Relaxed structures: PtPdGe2

One point defect at a time was put into PtPdGe2: Pt-on-Ge antisite (7-fold site); Pt-on-Pd antisite. The perfect cell has 32 atoms. Its lattice was held, and the atoms relaxed.

A neutral Pt-on-Ge antisite (7-fold site) in PtPdGe2 (P21), 32-atom cell, relaxed in PBEsol:
32
Lattice="-4.6889 4.8786 4.7805 4.6889 4.8786 -4.7805 -5.3947 4.8786 -5.4821" pbc="T T T"
Pd -0.842 8.981 -9.322
Pt -2.552 8.014 -6.989
Ge 0.035 8.958 -6.822
Pd -0.175 6.543 -6.067
Ge -2.505 10.519 -6.11
Ge -2.656 5.62 -6.05
Pd -5.61 8.936 -4.582
Ge -3.197 8.03 -4.502
Pd -0.904 9.253 -4.52
Pd -0.556 4.191 -4.116
Ge -5.674 6.505 -3.908
Ge -5.731 11.41 -3.77
Pt -3.282 10.587 -3.578
Pt -3.11 5.602 -3.464
Pt -0.26 6.874 -3.301
Pt 2.047 5.404 -3.106
Pt -7.269 8.044 -2.425
Pt -2.441 8.132 -2.088
Pt -2.217 3.167 -1.863
Ge -4.888 9.012 -1.925
Ge 0.295 4.097 -1.633
Ge 0.117 8.785 -1.637
Pd -4.843 6.607 -1.342
Ge -2.057 5.763 -1.063
Pd 0.137 1.586 -0.996
Ge -2.375 10.526 -0.974
Pd 0.471 6.46 -0.62
Ge -7.741 8.117 0.233
Ge -2.791 8.055 0.521
Ge -3.025 3.29 0.63
Ge -5.24 6.588 1.278
Pt -2.788 5.638 1.613

A neutral Pt-on-Pd antisite in PtPdGe2 (P21), 32-atom cell, relaxed in PBEsol:
32
Lattice="-4.6889 4.8786 4.7805 4.6889 4.8786 -4.7805 -5.3947 4.8786 -5.4821" pbc="T T T"
Pd -0.868 8.989 -9.298
Pt -2.598 8.083 -7.094
Ge -0.104 8.948 -6.75
Ge -2.628 5.683 -6.091
Pd -0.179 6.531 -6.089
Ge -2.641 10.566 -6.076
Ge 2.411 5.69 -5.731
Ge -3.107 8.125 -4.527
Pd -5.56 8.983 -4.509
Pd -0.514 4.112 -4.173
Pd -0.521 8.966 -4.168
Ge -5.639 6.526 -3.883
Ge -5.638 11.404 -3.874
Pt -3.107 5.635 -3.53
Ge -0.589 6.523 -3.515
Pt -3.131 10.511 -3.498
Pt 1.912 5.637 -3.14
Pt -7.337 8.084 -2.33
Pt -2.26 3.201 -1.979
Pt -2.247 8.082 -1.969
Ge -4.802 8.954 -1.967
Ge 0.228 4.096 -1.606
Ge 0.236 8.975 -1.607
Pt -4.892 6.523 -1.347
Pd 0.176 1.677 -0.963
Pd 0.151 6.554 -0.96
Ge -2.319 5.696 -0.948
Ge -7.806 8.122 0.256
Ge -2.758 3.251 0.606
Ge -2.748 8.13 0.622
Ge -5.278 6.519 1.226
Pt -2.78 5.641 1.638
